Tetragonal W4Os8Ga3Sn from first principles

This crystal was modelled from WRu2Ga (P4/mmm) by replacing Ru by Os, then replacing 25% of the Ga by Sn in an ordered pattern.

Method
Structure relaxed by PBEsol in the program Quantum ESPRESSO. Relaxed separately: the machine-learned potential PET-OMAD-S.

Computing times, on virtual CPUs of a shared Intel Xeon server
Method | k-points | One run
PBEsol (Quantum ESPRESSO) | 6×6×6 | 4.6 min on 16 CPUs
r2SCAN (VASP) | 6×6×6 | not given
PET-OMAD-S | n/a | under 1 s on 1 CPU
One run is the wall time to compute the 16-atom cell from scratch, at fixed geometry with those k-points, plus any analysis of its bands, orbitals and charges, which differs between methods.

A machine-learned potential finds that this structure, once disturbed, distorts and gains at least 10 meV per atom. The density of states is a broadened average over interpolated bands, and can be 20% or more from the value at the Fermi level itself.

Properties
Formation energy (eV/atom): PBEsol gives 0.096, PET-OMAD-S gives 0.105
Volume per atom (Å³): PBEsol gives 14.65, PET-OMAD-S gives 14.65
Bulk modulus (GPa): PET-OMAD-S gives 276
Density of states within 0.4 eV of E_F (states/eV per atom): PBEsol gives 0.72

It has no band gap in PBEsol, and the states at the Fermi level are mainly Os d.

Stability
At 0 K, PET-OMAD-S finds it unstable, with imaginary vibration in a supercell of 64 atoms (down to 62i cm⁻¹). In PBEsol it is unstable against its elements.

Structure
data_W4Os8Ga3Sn
_symmetry_space_group_name_H-M 'I4/mmm'
_symmetry_Int_Tables_number 139
_cell_length_a 5.732
_cell_length_b 5.732
_cell_length_c 14.268
_cell_angle_alpha 90
_cell_angle_beta 90
_cell_angle_gamma 90
loop_
_atom_site_label
_atom_site_fract_x
_atom_site_fract_y
_atom_site_fract_z
Sn1 0 0 0.5
Ga1 0 0.5 0
Ga2 0 0 0
Os1 0.2457 0.2457 0.1239
W1 0 0 0.2532
W2 0 0.5 0.25